Relaxed structures: Sc2ZnSnN4

In Sc2ZnSnN4, one Zn atom in 4 was replaced by B, Mg or Cd. All runs used one cell of 32 atoms, in which the atoms and the lattice relaxed.

Sc2ZnSnN4 (Pm), relaxed in r2SCAN:
{"group": "Pm", "cell": {"a": 5.332, "b": 3.47, "c": 6.027, "beta": 90.06}, "sites": [["N", "1a", 0.1121, 0, 0.6652], ["N", "1a", 0.6149, 0, 0.0019], ["N", "1b", 0.1106, 0.5, 0.1663], ["N", "1b", 0.6123, 0.5, 0.4983], ["Sc", "1a", 0.5084, 0, 0.6588], ["Sc", "1b", 0.5137, 0.5, 0.1755], ["Sn", "1a", 0.0052, 0, 0.9915], ["Zn", "1b", 0.9957, 0.5, 0.5092]]}

Sc2ZnSnN4 (Pm), relaxed in HSE06:
{"group": "Pm", "cell": {"a": 5.334, "b": 3.463, "c": 6.027, "beta": 90.07}, "sites": [["N", "1a", 0.1131, 0, 0.6678], ["N", "1a", 0.6159, 0, 0.0019], ["N", "1b", 0.1115, 0.5, 0.1637], ["N", "1b", 0.6103, 0.5, 0.498], ["Sc", "1a", 0.5077, 0, 0.659], ["Sc", "1b", 0.5135, 0.5, 0.1754], ["Sn", "1a", 0.0047, 0, 0.9916], ["Zn", "1b", 0.9961, 0.5, 0.5094]]}

B substituting for Zn in Sc2ZnSnN4 (Pm), 1 in 4, relaxed in r2SCAN:
32
Lattice="-4.9693 0 6.1827 5.0708 0 6.2803 -5.0201 7.0212 -0.0488" pbc="T T T"
Sn -4.939 6.976 0.167
Sc -2.582 3.443 2.142
N -4.354 7.01 2.131
N -1.985 1.755 3.123
Zn 0.059 1.755 3.084
N -1.984 5.201 3.116
Zn -5.011 5.446 3.171
N 0.785 1.755 5.026
Sc -2.546 1.755 5.102
Sc -2.327 5.25 5.133
Sc -7.347 5.282 5.085
N -4.486 5.255 5.184
N -4.633 1.755 5.384
Sn 0.187 0.101 6.147
Sn 0.187 3.409 6.147
N -1.936 0.038 6.166
N -7.009 3.53 6.243
N -1.936 3.472 6.166
N -1.989 7.002 6.292
Sn -4.888 3.556 6.398
N 0.365 0.418 8.233
N 0.365 3.093 8.233
Sc -2.189 3.559 8.319
Sc -7.209 6.973 8.27
Sc 2.489 0.068 8.422
N -4.303 3.522 8.362
B -0.214 1.755 8.642
N -1.535 1.755 9.27
N -1.933 5.331 9.347
Zn -4.96 5.085 9.403
Sc -1.955 1.755 11.328
N -4.435 5.277 11.415

B substituting for Zn in Sc2ZnSnN4 (Pm), 1 in 4, relaxed in PBEsol:
32
Lattice="-4.9294 0 6.169 5.0273 0 6.2641 -4.9783 6.9744 -0.0476" pbc="T T T"
Sn -4.89 6.93 0.163
Sc -2.533 3.426 2.139
N -4.343 6.952 2.137
N -1.97 1.744 3.125
Zn 0.054 1.744 3.084
N -1.973 5.179 3.106
Zn -4.952 5.33 3.131
N 0.774 1.744 5.009
Sc -2.518 1.744 5.092
Sc -7.277 5.25 5.068
N -4.454 5.211 5.148
Sc -2.298 5.212 5.115
N -4.601 1.744 5.341
Sn 0.201 0.092 6.145
Sn 0.201 3.395 6.145
N -1.933 0.038 6.164
N -1.933 3.45 6.164
N -6.973 3.506 6.226
N -1.995 6.956 6.274
Sn -4.842 3.531 6.38
N 0.374 0.401 8.243
N 0.374 3.086 8.243
Sc -2.192 3.528 8.299
Sc -7.171 6.933 8.252
Sc 2.494 0.061 8.404
N -4.294 3.509 8.353
B -0.207 1.744 8.647
N -1.534 1.744 9.257
Zn -4.903 5.132 9.348
N -1.924 5.282 9.322
Sc -1.948 1.744 11.301
N -4.405 5.251 11.365

B substituting for Zn in Sc2ZnSnN4 (Pm), 1 in 4, relaxed in HSE06:
32
Lattice="-4.9826 0 6.1663 5.0862 0 6.2652 -5.0344 7.0076 -0.0494" pbc="T T T"
Sn -4.958 6.963 0.165
Sc -2.594 3.434 2.134
N -4.354 6.99 2.111
N -1.994 1.752 3.114
Zn 0.064 1.752 3.077
N -1.995 5.188 3.109
Zn -5.027 5.434 3.163
N 0.797 1.752 5.03
Sc -2.564 1.752 5.088
Sc -2.341 5.24 5.123
Sc -7.375 5.272 5.073
N -4.488 5.246 5.188
N -4.644 1.752 5.379
N -1.936 0.041 6.146
Sn 0.175 0.104 6.131
Sn 0.175 3.4 6.131
N -1.936 3.463 6.146
N -7.014 3.524 6.229
N -1.98 6.987 6.278
Sn -4.907 3.549 6.381
N 0.369 0.418 8.205
N 0.369 3.086 8.205
Sc -7.231 6.959 8.245
N -4.302 3.521 8.326
Sc -2.197 3.553 8.294
Sc 2.492 0.069 8.399
B -0.213 1.752 8.614
N -1.535 1.752 9.24
N -1.943 5.323 9.324
Zn -4.976 5.077 9.378
Sc -1.956 1.752 11.301
N -4.436 5.266 11.404

Mg substituting for Zn in Sc2ZnSnN4 (Pm), 1 in 4, relaxed in r2SCAN:
32
Lattice="-5.3146 0 6.0492 5.3206 0 6.0549 -5.3176 6.9485 -0.0029" pbc="T T T"
Sn 0.032 0.003 0.055
N 0.569 0.007 2.032
Sc -2.592 3.489 2.052
N -2.114 1.737 3.04
Zn -0.049 1.737 2.972
Zn -5.335 5.203 2.96
N -2.062 5.224 3.036
Sc -2.551 1.737 5.009
N 0.555 1.737 5.041
Sc 2.71 1.737 4.981
Sc -7.897 5.209 4.981
N -4.729 5.204 5.037
Sc -2.579 5.214 4.984
N -4.7 1.737 5.072
N 3.27 0.007 6.03
N -7.365 3.467 6.024
N -7.366 6.936 6.049
Sn -5.283 3.471 6.104
N -2.049 3.487 6.052
Sn 0.034 3.487 6.105
Sn -5.283 6.935 6.102
Sc -2.626 0.006 8.121
N -4.745 3.467 8.081
Sc -2.626 3.468 8.121
N 0.624 3.494 8.056
N -4.694 6.929 8.053
Sc -2.589 6.933 8.104
Zn -5.332 5.219 9.012
N -2.052 1.737 9.09
Mg 0.043 1.737 9.054
N -2.059 5.198 9.088
N -4.726 5.219 11.089

Mg substituting for Zn in Sc2ZnSnN4 (Pm), 1 in 4, relaxed in PBEsol:
32
Lattice="-5.2685 0 6.034 5.2738 0 6.0391 -5.2712 6.9341 -0.0026" pbc="T T T"
Sn 0.038 0.003 0.056
N 0.556 0.008 2.04
Sc -2.556 3.485 2.047
N -2.11 1.734 3.032
Zn -0.051 1.734 2.965
Zn -5.283 5.191 2.955
N -2.046 5.216 3.027
Sc -2.519 1.734 4.999
N 0.541 1.734 5.013
Sc 2.686 1.734 4.965
Sc -7.824 5.197 4.967
N -4.691 5.192 5.009
Sc -2.553 5.204 4.97
N -4.653 1.734 5.058
N 3.225 0.009 6.012
N -7.317 3.458 6.007
N -2.048 3.483 6.04
N -7.319 6.919 6.038
Sn -5.231 3.464 6.09
Sn 0.039 3.482 6.09
Sn -5.232 6.919 6.087
N 0.624 3.495 8.04
N -4.647 6.906 8.038
Sc -2.601 0.007 8.103
N -4.712 3.459 8.074
Sc -2.601 3.46 8.103
Sc -2.553 6.916 8.083
Mg 0.059 1.734 9.03
Zn -5.281 5.21 8.991
N -2.037 1.734 9.065
N -2.044 5.185 9.064
N -4.689 5.21 11.046

Mg substituting for Zn in Sc2ZnSnN4 (Pm), 1 in 4, relaxed in HSE06:
32
Lattice="-5.3168 0 6.0445 5.3233 0 6.0507 -5.3201 6.9337 -0.0031" pbc="T T T"
Sn 0.028 0.003 0.053
N 0.58 0.006 2.014
Sc -2.602 3.48 2.05
N -2.12 1.733 3.038
Zn -0.043 1.733 2.969
Zn -5.336 5.194 2.957
N -2.073 5.211 3.035
Sc -2.559 1.733 5.003
Sc 2.715 1.733 4.98
Sc -7.902 5.199 4.978
Sc -2.582 5.202 4.981
N -4.704 1.733 5.075
N 0.566 1.733 5.053
N -4.727 5.194 5.05
N 3.278 0.006 6.027
N -7.362 3.461 6.021
N -2.044 3.477 6.046
N -7.364 6.924 6.043
Sn -5.289 3.464 6.098
Sn 0.031 3.478 6.1
Sn -5.289 6.923 6.097
N 0.624 3.481 8.04
N -4.696 6.92 8.037
Sc -2.626 0.006 8.113
N -4.737 3.461 8.059
Sc -2.626 3.461 8.113
Sc -2.598 6.921 8.097
Mg 0.04 1.733 9.045
Zn -5.333 5.207 9.005
N -2.058 1.733 9.085
N -2.07 5.19 9.082
N -4.723 5.207 11.098

Cd substituting for Zn in Sc2ZnSnN4 (Pm), 1 in 4, relaxed in r2SCAN:
32
Lattice="-5.368 0 6.0673 5.3731 0 6.0722 -5.3705 6.9619 -0.0025" pbc="T T T"
Sn -5.347 6.954 0.064
N 0.551 0.004 2.047
Sc -2.586 3.503 2.058
Zn -0.05 1.74 2.981
Zn -5.405 5.226 2.978
N -2.115 1.74 3.057
N -2.077 5.247 3.052
Sc -2.558 1.74 5.035
Sc 2.705 1.74 5.012
Sc -7.984 5.215 4.996
N -4.768 5.2 5.037
Sc -2.614 5.228 4.999
N 0.551 1.74 5.072
N -4.683 1.74 5.204
N 3.318 0.01 6.039
N -7.423 3.471 6.034
Sn -5.344 3.488 6.133
N -2.058 3.505 6.077
Sn 0.023 3.514 6.1
N -7.429 6.938 6.074
Sn -5.347 6.928 6.098
N 0.701 3.626 8.013
N -4.669 6.817 8.011
N -4.817 3.477 8.114
Sc -2.702 3.489 8.138
Sc -2.583 6.94 8.127
Sc -8.073 6.954 8.136
Zn -5.402 5.217 9.048
N -2.208 1.74 9.114
Cd 0.06 1.74 9.063
N -2.075 5.196 9.122
N -4.765 5.243 11.107

Cd substituting for Zn in Sc2ZnSnN4 (Pm), 1 in 4, relaxed in PBEsol:
32
Lattice="-5.3355 0 6.0406 5.3392 0 6.0443 -5.3373 6.9409 -0.0018" pbc="T T T"
Sn -5.311 6.933 0.065
N 0.55 0.004 2.049
Sc -2.565 3.49 2.051
N -2.098 1.735 3.042
Zn -0.046 1.735 2.97
Zn -5.371 5.212 2.969
N -2.066 5.23 3.038
Sc -2.542 1.735 5.01
N 0.548 1.735 5.035
Sc 2.691 1.735 4.988
Sc -7.935 5.199 4.975
N -4.74 5.185 5.002
Sc -2.598 5.212 4.977
N -4.656 1.735 5.167
N 3.284 0.01 6.013
N -7.391 3.461 6.009
N -2.06 3.494 6.049
N -7.397 6.918 6.047
Sn -5.309 3.479 6.107
Sn 0.025 3.502 6.073
Sn -5.313 6.909 6.071
N 0.696 3.616 7.99
N -4.641 6.795 7.988
N -4.786 3.466 8.089
Sc -2.681 3.479 8.103
Sc -8.018 6.932 8.101
Sc -2.563 6.921 8.094
Cd 0.061 1.735 9.018
Zn -5.369 5.199 9.012
N -2.19 1.735 9.071
N -2.064 5.181 9.08
N -4.738 5.226 11.044

Cd substituting for Zn in Sc2ZnSnN4 (Pm), 1 in 4, relaxed in HSE06:
32
Lattice="-5.3684 0 6.063 5.3752 0 6.0694 -5.3718 6.9466 -0.0032" pbc="T T T"
Sn -5.35 6.94 0.062
N 0.563 0.003 2.029
Sc -2.596 3.493 2.055
Zn -0.043 1.737 2.978
Zn -5.403 5.214 2.973
N -2.12 1.737 3.055
N -2.087 5.233 3.051
Sc -2.565 1.737 5.029
Sc 2.709 1.737 5.012
Sc -7.986 5.204 4.993
Sc -2.614 5.216 4.997
N 0.562 1.737 5.086
N -4.764 5.19 5.051
N -4.688 1.737 5.202
N 3.326 0.009 6.038
N -7.418 3.465 6.032
Sn -5.347 3.48 6.128
N -2.052 3.494 6.07
Sn 0.022 3.505 6.097
N -7.424 6.925 6.067
Sn -5.35 6.915 6.094
N 0.699 3.605 8
N -4.673 6.815 7.997
N -4.805 3.471 8.092
Sc -2.7 3.481 8.132
Sc -8.072 6.939 8.128
Sc -2.593 6.927 8.122
Zn -5.399 5.206 9.04
N -2.211 1.737 9.111
Cd 0.052 1.737 9.061
N -2.084 5.187 9.117
N -4.76 5.23 11.117
